Relaxed structures: BaNiS2

Films of BaNiS2 with (100) faces were cut to different thicknesses. Each has the bulk's composition, and bare surfaces. The in-plane lattice was held at the bulk's, and all atoms relaxed.

BaNiS2 (P4/nmm), relaxed in PBE (VASP):
{"group": "P4/nmm", "origin": 2, "cell": {"a": 4.413, "c": 8.961}, "sites": [["Ba", "2c", 0.25, 0.25, 0.1977], ["Ni", "2c", 0.25, 0.25, 0.5855], ["S", "2b", 0.25, 0.75, 0.5], ["S", "2c", 0.25, 0.25, 0.8429]]}

The (100) surface of BaNiS2 (P4/nmm), 4.4 Å film, relaxed in PBE (VASP):
8
Lattice="4.4127 0 0 0 8.9605 0 0 0 15.2064" pbc="T T F"
S 2.206 1.315 6.477
S 0 4.17 6.63
Ba 2.206 7.271 6.723
Ni 2.206 3.515 6.761
Ni 0 5.445 8.446
Ba 0 1.689 8.483
S 2.206 4.79 8.576
S 0 7.645 8.729

The (100) surface of BaNiS2 (P4/nmm), 6.6 Å film, relaxed in PBE (VASP):
12
Lattice="4.4127 0 0 0 8.9605 0 0 0 17.4128" pbc="T T F"
S 2.206 1.395 6.47
S 0 4.558 6.512
Ba 2.206 7.204 6.62
Ni 2.206 3.592 6.708
Ba 0 1.806 8.706
S 2.206 4.562 8.706
Ni 0 5.206 8.706
S 0 7.56 8.706
Ni 2.206 3.592 10.705
Ba 2.206 7.204 10.793
S 2.206 1.395 10.943
S 0 4.558 10.901

The (100) surface of BaNiS2 (P4/nmm), 8.8 Å film, relaxed in PBE (VASP):
16
Lattice="4.4127 0 0 0 8.9605 0 0 0 19.6192" pbc="T T F"
S 2.206 1.376 6.436
S 0 4.439 6.593
Ba 2.206 7.183 6.681
Ni 2.206 3.574 6.754
Ba 0 1.761 8.576
Ni 0 5.243 8.739
S 0 7.57 8.674
S 2.206 4.583 8.767
S 2.206 1.39 10.945
Ni 2.206 3.718 10.88
S 0 4.377 10.853
Ba 2.206 7.199 11.043
Ba 0 1.777 12.938
Ni 0 5.387 12.865
S 2.206 4.522 13.027
S 0 7.585 13.184
